Relaxed structures: GeSi3O8

In GeSi3O8, every Si atom was replaced by Ti, Sn or Hf. Each began in the structure of GeSi3O8, and the atoms and the lattice relaxed within its symmetry.

GeTi3O8 (Cmmm), relaxed in PBE (VASP):
{"group": "Cmmm", "cell": {"a": 6.508, "b": 6.518, "c": 5.921}, "sites": [["Ge", "2a", 0, 0, 0], ["O", "4g", 0.1992, 0.5, 0], ["O", "4h", 0.1944, 0.5, 0.5], ["O", "8n", 0, 0.1928, 0.244], ["Ti", "2d", 0, 0, 0.5], ["Ti", "4l", 0, 0.5, 0.2485]]}

GeHf3O8 (Cmmm), relaxed in PBE (VASP):
{"group": "Cmmm", "cell": {"a": 6.727, "b": 6.755, "c": 6.315}, "sites": [["Ge", "2a", 0, 0, 0], ["Hf", "2d", 0, 0, 0.5], ["Hf", "4l", 0, 0.5, 0.244], ["O", "4g", 0.208, 0.5, 0], ["O", "4h", 0.1934, 0.5, 0.5], ["O", "8n", 0, 0.1891, 0.2337]]}
